Relaxed structures: CuHg2AlS4

In CuHg2AlS4, one Hg atom in 10 (site 2 of 2) was replaced by In, Au or Bi. All runs used one cell of 40 atoms, in which the atoms and the lattice relaxed.

In substituting for Hg (site 2 of 2) in CuHg2AlS4 (I-4), 1 in 10, relaxed in r2SCAN:
{"group": "I-4", "cell": {"a": 12.657, "c": 10.982}, "sites": [["Al", "2c", 0, 0.5, 0.25], ["Al", "8g", 0.1001, 0.201, 0.7528], ["Cu", "2b", 0, 0, 0.5], ["Cu", "8g", 0.1004, 0.6989, 0.9992], ["Hg", "2a", 0, 0, 0], ["Hg", "8g", 0.0982, 0.1979, 0.2509], ["Hg", "8g", 0.1049, 0.7, 0.4922], ["In", "2d", 0, 0.5, 0.75], ["S", "8g", 0.0308, 0.3597, 0.1266], ["S", "8g", 0.0395, 0.8321, 0.8755], ["S", "8g", 0.0635, 0.8691, 0.375], ["S", "8g", 0.0641, 0.3425, 0.6274], ["S", "8g", 0.233, 0.7589, 0.1253]]}

In substituting for Hg (site 2 of 2) in CuHg2AlS4 (I-4), 1 in 10, relaxed in PBEsol:
{"group": "I-4", "cell": {"a": 12.547, "c": 10.928}, "sites": [["Al", "2c", 0, 0.5, 0.25], ["Al", "8g", 0.1004, 0.1998, 0.7527], ["Cu", "2b", 0, 0, 0.5], ["Cu", "8g", 0.0998, 0.6991, 0.9987], ["Hg", "2a", 0, 0, 0], ["Hg", "8g", 0.0984, 0.1988, 0.2508], ["Hg", "8g", 0.1039, 0.6999, 0.4947], ["In", "2d", 0, 0.5, 0.75], ["S", "8g", 0.0315, 0.3586, 0.1251], ["S", "8g", 0.0411, 0.8327, 0.876], ["S", "8g", 0.0611, 0.8683, 0.3762], ["S", "8g", 0.0649, 0.3424, 0.6256], ["S", "8g", 0.2326, 0.7575, 0.124]]}

Au substituting for Hg (site 2 of 2) in CuHg2AlS4 (I-4), 1 in 10, spin-polarized, relaxed in r2SCAN:
{"group": "I-4", "cell": {"a": 12.63, "c": 10.866}, "sites": [["Al", "2c", 0, 0.5, 0.25], ["Al", "8g", 0.1019, 0.1988, 0.7509], ["Au", "2d", 0, 0.5, 0.75], ["Cu", "2b", 0, 0, 0.5], ["Cu", "8g", 0.1004, 0.6973, 0.996], ["Hg", "2a", 0, 0, 0], ["Hg", "8g", 0.095, 0.6987, 0.5075], ["Hg", "8g", 0.0993, 0.2013, 0.2493], ["S", "8g", 0.0338, 0.3611, 0.1236], ["S", "8g", 0.0397, 0.8335, 0.8739], ["S", "8g", 0.0599, 0.8657, 0.3757], ["S", "8g", 0.0682, 0.3429, 0.6341], ["S", "8g", 0.2322, 0.7585, 0.1228]]}

Au substituting for Hg (site 2 of 2) in CuHg2AlS4 (I-4), 1 in 10, spin-polarized, relaxed in PBEsol (doubtful):
{"group": "I-4", "cell": {"a": 12.508, "c": 10.833}, "sites": [["Al", "2c", 0, 0.5, 0.25], ["Al", "8g", 0.1013, 0.1999, 0.7501], ["Au", "2d", 0, 0.5, 0.75], ["Cu", "2b", 0, 0, 0.5], ["Cu", "8g", 0.1003, 0.6978, 0.9965], ["Hg", "2a", 0, 0, 0], ["Hg", "8g", 0.0958, 0.6988, 0.5064], ["Hg", "8g", 0.0992, 0.201, 0.2496], ["S", "8g", 0.0335, 0.3595, 0.1226], ["S", "8g", 0.0413, 0.8334, 0.8752], ["S", "8g", 0.0588, 0.8659, 0.3768], ["S", "8g", 0.0672, 0.3451, 0.6319], ["S", "8g", 0.2324, 0.7575, 0.1223]]}

Bi substituting for Hg (site 2 of 2) in CuHg2AlS4 (I-4), 1 in 10, relaxed in r2SCAN:
{"group": "I-4", "cell": {"a": 12.829, "c": 10.755}, "sites": [["Al", "2c", 0, 0.5, 0.25], ["Al", "8g", 0.1014, 0.1908, 0.7516], ["Bi", "2d", 0, 0.5, 0.75], ["Cu", "2b", 0, 0, 0.5], ["Cu", "8g", 0.0974, 0.6992, 0.9972], ["Hg", "2a", 0, 0, 0], ["Hg", "8g", 0.1022, 0.7018, 0.5015], ["Hg", "8g", 0.1035, 0.2041, 0.2487], ["S", "8g", 0.0336, 0.3624, 0.1225], ["S", "8g", 0.0401, 0.8342, 0.8742], ["S", "8g", 0.0536, 0.8651, 0.3744], ["S", "8g", 0.0713, 0.3261, 0.6227], ["S", "8g", 0.2295, 0.7612, 0.1237]]}

Bi substituting for Hg (site 2 of 2) in CuHg2AlS4 (I-4), 1 in 10, relaxed in PBEsol:
{"group": "I-4", "cell": {"a": 12.702, "c": 10.738}, "sites": [["Al", "2c", 0, 0.5, 0.25], ["Al", "8g", 0.1014, 0.1907, 0.7516], ["Bi", "2d", 0, 0.5, 0.75], ["Cu", "2b", 0, 0, 0.5], ["Cu", "8g", 0.0973, 0.6994, 0.9972], ["Hg", "2a", 0, 0, 0], ["Hg", "8g", 0.1028, 0.7015, 0.5012], ["Hg", "8g", 0.1031, 0.2039, 0.2488], ["S", "8g", 0.0336, 0.361, 0.1216], ["S", "8g", 0.0416, 0.8343, 0.8751], ["S", "8g", 0.0527, 0.865, 0.3761], ["S", "8g", 0.0711, 0.3274, 0.6209], ["S", "8g", 0.2295, 0.7597, 0.1229]]}
